Crystal record: BaSr3Ge2As4 (P21)

BaSr3Ge2As4 was derived from Ba2GeAs2 (P21/c) by replacing 75% of the Ba by Sr in an ordered pattern.

How was it computed?
Structure relaxed by r2SCAN in the program VASP. Also run on that structure: the hybrid HSE06 (VASP). Relaxed separately: PBEsol (VASP).

Computing times, on virtual CPUs of a shared Intel Xeon server
Method | k-points | One run
r2SCAN (VASP) | 3×2×3 | 4 min on 12 CPUs
PBEsol (VASP) | 3×2×3 | 3.8 min on 8 CPUs
HSE06 (VASP) | 2×1×2 | 4.2 min on 16 CPUs
HSEsol (VASP) | 2×1×2 | 4.4 min on 16 CPUs
One run is the wall time to compute the 20-atom cell from scratch, at fixed geometry with those k-points, plus any analysis of its bands, orbitals and charges, which differs between methods.

Optical values are for the mean permittivity over polarisations, from direct transitions, broadened by 0.1 eV or more, and lack excitons, local fields and phonons. They have a k-mesh of their own (4×4×4), which can leave them a few per cent off. For HSE06 they come from the transitions of r2SCAN, all moved by the difference between the direct gaps, which can jump by a few tenths of an eV where that gap changes its k-point or its bands. The onset of absorption is not the band gap. In tests on known crystals, it was typically 23% too low in PBEsol and 8% too low in r2SCAN, but 9% too high with the hybrid HSE06.

Where are the atoms?
data_BaSr3Ge2As4
_symmetry_space_group_name_H-M 'P21'
_symmetry_Int_Tables_number 4
_cell_length_a 7.501
_cell_length_b 9.439
_cell_length_c 8.49
_cell_angle_alpha 90
_cell_angle_beta 105.86
_cell_angle_gamma 90
loop_
_atom_site_label
_atom_site_fract_x
_atom_site_fract_y
_atom_site_fract_z
Ge1 0.2716 0.4649 0.6442
Ge2 0.2266 0.5339 0.3582
As1 0.4174 0.3986 0.2276
As2 0.913 0.1075 0.2268
As3 0.4144 0.8911 0.2359
As4 0.0854 0.1075 0.7586
Sr1 0.0057 0.867 0.003
Sr2 0.5063 0.6372 0.0007
Sr3 0.1446 0.8329 0.5234
Ba1 0.3501 0.1595 0.4779

What is known of its stability?
At 0 K, the machine-learned potential PET-OMAD-S finds no imaginary vibration in a supercell of 80 atoms. Its r2SCAN energy of mixing from Ba2GeAs2 and Sr2GeAs2 in the P21/c structure is +7 meV/atom.

What does the calculation predict?
Property | Method and value
Band gap (eV) | r2SCAN gives 0.73, HSE06 gives 0.99, PBEsol gives 0.54
Formation energy (eV/atom) | r2SCAN gives −1.050, PBEsol gives −0.883
Volume per atom (Å³) | r2SCAN gives 28.91, PBEsol gives 27.78
Onset of strong absorption (10 per μm), in eV | r2SCAN gives 1.48, HSE06 gives 1.69, PBEsol gives 1.28

In r2SCAN the gap is indirect; the valence edge is mainly As p; the conduction edge is mainly Ge p and As p.